Relaxed structures: Cu2HgGeS3Se

In Cu2HgGeS3Se, a fraction x of the S atoms was replaced by Te. Every composition used one cell of 8 atoms with 3 of these sites, and the atoms and the lattice relaxed.

Cu2HgGeTe2SSe (Cm), relaxed in PBEsol:
{"group": "Cm", "cell": {"a": 8.299, "b": 8.33, "c": 6.988, "beta": 126.07}, "sites": [["Cu", "4b", 0.0178, 0.2356, 0.0408], ["Ge", "2a", 0.0014, 0, 0.4834], ["Hg", "2a", 0.4955, 0, 0.4873], ["S", "2a", 0.1015, 0, 0.2371], ["Se", "2a", 0.1358, 0.5, 0.2215], ["Te", "4b", 0.1421, 0.236, 0.7847]]}
